Relaxed structures: CsLaHgBr6

In CsLaHgBr6 at 1 GPa, every Cs atom was replaced by Na, K, Rb or Tl. Each began in the structure of CsLaHgBr6, and the atoms and the lattice relaxed at 1 GPa within its symmetry.

CsLaHgBr6 (P312), at 1 GPa, relaxed in HSE06 (our DFT code):
{"group": "P312", "cell": {"a": 7.492, "c": 7.395}, "sites": [["Br", "6l", 0.3959, 0.0119, 0.7309], ["Cs", "1a", 0, 0, 0], ["Hg", "1f", "2/3", "1/3", 0.5], ["La", "1d", "1/3", "2/3", 0.5]]}

CsLaHgBr6 (P312), at 1 GPa, relaxed in LDA (GPAW):
{"group": "P312", "cell": {"a": 7.314, "c": 6.892}, "sites": [["Br", "6l", 0.4079, 0.012, 0.7526], ["Cs", "1a", 0, 0, 0], ["Hg", "1f", "2/3", "1/3", 0.5], ["La", "1d", "1/3", "2/3", 0.5]]}

CsLaHgBr6 (P312), at 1 GPa, relaxed in LAK (VASP):
{"group": "P312", "cell": {"a": 7.603, "c": 7.087}, "sites": [["Br", "6l", 0.4003, 0.009, 0.7471], ["Cs", "1a", 0, 0, 0], ["Hg", "1f", "2/3", "1/3", 0.5], ["La", "1d", "1/3", "2/3", 0.5]]}

CsLaHgBr6 (P312), at 1 GPa, relaxed in TM (VASP):
{"group": "P312", "cell": {"a": 7.442, "c": 7.096}, "sites": [["Br", "6l", 0.4065, 0.0112, 0.7475], ["Cs", "1a", 0, 0, 0], ["Hg", "1f", "2/3", "1/3", 0.5], ["La", "1d", "1/3", "2/3", 0.5]]}

CsLaHgBr6 (P312), at 1 GPa, relaxed in HSEsol (our DFT code):
{"group": "P312", "cell": {"a": 7.407, "c": 7.181}, "sites": [["Br", "6l", 0.4006, 0.0131, 0.7379], ["Cs", "1a", 0, 0, 0], ["Hg", "1f", "2/3", "1/3", 0.5], ["La", "1d", "1/3", "2/3", 0.5]]}

NaLaHgBr6 (P312), at 1 GPa, relaxed in HSE06 (our DFT code):
{"group": "P312", "cell": {"a": 7.204, "c": 6.556}, "sites": [["Br", "6l", 0.3517, 0.0128, 0.7507], ["Hg", "1f", "2/3", "1/3", 0.5], ["La", "1d", "1/3", "2/3", 0.5], ["Na", "1a", 0, 0, 0]]}

NaLaHgBr6 (P312), at 1 GPa, relaxed in PBEsol (our DFT code):
{"group": "P312", "cell": {"a": 7.087, "c": 6.471}, "sites": [["Br", "6l", 0.3521, 0.0125, 0.7562], ["Hg", "1f", "2/3", "1/3", 0.5], ["La", "1d", "1/3", "2/3", 0.5], ["Na", "1a", 0, 0, 0]]}

NaLaHgBr6 (P312), at 1 GPa, relaxed in r2SCAN (our DFT code):
{"group": "P312", "cell": {"a": 7.168, "c": 6.516}, "sites": [["Br", "6l", 0.3494, 0.0127, 0.7543], ["Hg", "1f", "2/3", "1/3", 0.5], ["La", "1d", "1/3", "2/3", 0.5], ["Na", "1a", 0, 0, 0]]}

NaLaHgBr6 (P312), at 1 GPa, relaxed in LAK (VASP):
{"group": "P312", "cell": {"a": 7.261, "c": 6.403}, "sites": [["Br", "6l", 0.3448, 0.0094, 0.7598], ["Hg", "1f", "2/3", "1/3", 0.5], ["La", "1d", "1/3", "2/3", 0.5], ["Na", "1a", 0, 0, 0]]}

NaLaHgBr6 (P312), at 1 GPa, relaxed in TM (VASP):
{"group": "P312", "cell": {"a": 7.094, "c": 6.446}, "sites": [["Br", "6l", 0.3478, 0.0123, 0.7585], ["Hg", "1f", "2/3", "1/3", 0.5], ["La", "1d", "1/3", "2/3", 0.5], ["Na", "1a", 0, 0, 0]]}

NaLaHgBr6 (P312), at 1 GPa, relaxed in HSEsol (our DFT code):
{"group": "P312", "cell": {"a": 7.107, "c": 6.439}, "sites": [["Br", "6l", 0.3523, 0.0142, 0.7542], ["Hg", "1f", "2/3", "1/3", 0.5], ["La", "1d", "1/3", "2/3", 0.5], ["Na", "1a", 0, 0, 0]]}

KLaHgBr6 (P312), at 1 GPa, relaxed in HSE06 (our DFT code):
{"group": "P312", "cell": {"a": 7.371, "c": 6.923}, "sites": [["Br", "6l", 0.373, 0.0126, 0.7406], ["Hg", "1f", "2/3", "1/3", 0.5], ["K", "1a", 0, 0, 0], ["La", "1d", "1/3", "2/3", 0.5]]}

KLaHgBr6 (P312), at 1 GPa, relaxed in PBEsol (our DFT code):
{"group": "P312", "cell": {"a": 7.265, "c": 6.775}, "sites": [["Br", "6l", 0.3753, 0.0124, 0.748], ["Hg", "1f", "2/3", "1/3", 0.5], ["K", "1a", 0, 0, 0], ["La", "1d", "1/3", "2/3", 0.5]]}

KLaHgBr6 (P312), at 1 GPa, relaxed in r2SCAN (our DFT code):
{"group": "P312", "cell": {"a": 7.352, "c": 6.832}, "sites": [["Br", "6l", 0.3716, 0.0127, 0.7452], ["Hg", "1f", "2/3", "1/3", 0.5], ["K", "1a", 0, 0, 0], ["La", "1d", "1/3", "2/3", 0.5]]}

KLaHgBr6 (P312), at 1 GPa, relaxed in LAK (VASP):
{"group": "P312", "cell": {"a": 7.449, "c": 6.689}, "sites": [["Br", "6l", 0.3686, 0.0096, 0.7524], ["Hg", "1f", "2/3", "1/3", 0.5], ["K", "1a", 0, 0, 0], ["La", "1d", "1/3", "2/3", 0.5]]}

KLaHgBr6 (P312), at 1 GPa, relaxed in TM (VASP):
{"group": "P312", "cell": {"a": 7.286, "c": 6.736}, "sites": [["Br", "6l", 0.3725, 0.0124, 0.7509], ["Hg", "1f", "2/3", "1/3", 0.5], ["K", "1a", 0, 0, 0], ["La", "1d", "1/3", "2/3", 0.5]]}

KLaHgBr6 (P312), at 1 GPa, relaxed in HSEsol (our DFT code):
{"group": "P312", "cell": {"a": 7.281, "c": 6.764}, "sites": [["Br", "6l", 0.3747, 0.014, 0.7453], ["Hg", "1f", "2/3", "1/3", 0.5], ["K", "1a", 0, 0, 0], ["La", "1d", "1/3", "2/3", 0.5]]}

RbLaHgBr6 (P312), at 1 GPa, relaxed in HSE06 (our DFT code):
{"group": "P312", "cell": {"a": 7.43, "c": 7.128}, "sites": [["Br", "6l", 0.383, 0.0124, 0.7361], ["Hg", "1f", "2/3", "1/3", 0.5], ["La", "1d", "1/3", "2/3", 0.5], ["Rb", "1a", 0, 0, 0]]}

RbLaHgBr6 (P312), at 1 GPa, relaxed in PBEsol (our DFT code):
{"group": "P312", "cell": {"a": 7.33, "c": 6.945}, "sites": [["Br", "6l", 0.387, 0.0121, 0.7448], ["Hg", "1f", "2/3", "1/3", 0.5], ["La", "1d", "1/3", "2/3", 0.5], ["Rb", "1a", 0, 0, 0]]}

RbLaHgBr6 (P312), at 1 GPa, relaxed in r2SCAN (our DFT code):
{"group": "P312", "cell": {"a": 7.422, "c": 7.02}, "sites": [["Br", "6l", 0.383, 0.0124, 0.7413], ["Hg", "1f", "2/3", "1/3", 0.5], ["La", "1d", "1/3", "2/3", 0.5], ["Rb", "1a", 0, 0, 0]]}

RbLaHgBr6 (P312), at 1 GPa, relaxed in LAK (VASP):
{"group": "P312", "cell": {"a": 7.523, "c": 6.859}, "sites": [["Br", "6l", 0.3816, 0.0095, 0.7496], ["Hg", "1f", "2/3", "1/3", 0.5], ["La", "1d", "1/3", "2/3", 0.5], ["Rb", "1a", 0, 0, 0]]}

RbLaHgBr6 (P312), at 1 GPa, relaxed in HSEsol (our DFT code):
{"group": "P312", "cell": {"a": 7.342, "c": 6.949}, "sites": [["Br", "6l", 0.3856, 0.0137, 0.7415], ["Hg", "1f", "2/3", "1/3", 0.5], ["La", "1d", "1/3", "2/3", 0.5], ["Rb", "1a", 0, 0, 0]]}

TlLaHgBr6 (P312), at 1 GPa, relaxed in HSE06 (our DFT code):
{"group": "P312", "cell": {"a": 7.389, "c": 6.976}, "sites": [["Br", "6l", 0.3757, 0.0128, 0.7396], ["Hg", "1f", "2/3", "1/3", 0.5], ["La", "1d", "1/3", "2/3", 0.5], ["Tl", "1a", 0, 0, 0]]}

TlLaHgBr6 (P312), at 1 GPa, relaxed in PBEsol (our DFT code):
{"group": "P312", "cell": {"a": 7.255, "c": 6.791}, "sites": [["Br", "6l", 0.3747, 0.0127, 0.7482], ["Hg", "1f", "2/3", "1/3", 0.5], ["La", "1d", "1/3", "2/3", 0.5], ["Tl", "1a", 0, 0, 0]]}

TlLaHgBr6 (P312), at 1 GPa, relaxed in r2SCAN (our DFT code):
{"group": "P312", "cell": {"a": 7.368, "c": 6.878}, "sites": [["Br", "6l", 0.3747, 0.0129, 0.7447], ["Hg", "1f", "2/3", "1/3", 0.5], ["La", "1d", "1/3", "2/3", 0.5], ["Tl", "1a", 0, 0, 0]]}

TlLaHgBr6 (P312), at 1 GPa, relaxed in LDA (GPAW):
{"group": "P312", "cell": {"a": 7.169, "c": 6.585}, "sites": [["Br", "6l", 0.3758, 0.0133, 0.7561], ["Hg", "1f", "2/3", "1/3", 0.5], ["La", "1d", "1/3", "2/3", 0.5], ["Tl", "1a", 0, 0, 0]]}

TlLaHgBr6 (P312), at 1 GPa, relaxed in LAK (VASP):
{"group": "P312", "cell": {"a": 7.505, "c": 6.819}, "sites": [["Br", "6l", 0.3783, 0.0097, 0.7505], ["Hg", "1f", "2/3", "1/3", 0.5], ["La", "1d", "1/3", "2/3", 0.5], ["Tl", "1a", 0, 0, 0]]}

TlLaHgBr6 (P312), at 1 GPa, relaxed in TM (VASP):
{"group": "P312", "cell": {"a": 7.301, "c": 6.784}, "sites": [["Br", "6l", 0.3768, 0.0125, 0.7512], ["Hg", "1f", "2/3", "1/3", 0.5], ["La", "1d", "1/3", "2/3", 0.5], ["Tl", "1a", 0, 0, 0]]}

TlLaHgBr6 (P312), at 1 GPa, relaxed in HSEsol (our DFT code):
{"group": "P312", "cell": {"a": 7.285, "c": 6.804}, "sites": [["Br", "6l", 0.3761, 0.0142, 0.7448], ["Hg", "1f", "2/3", "1/3", 0.5], ["La", "1d", "1/3", "2/3", 0.5], ["Tl", "1a", 0, 0, 0]]}
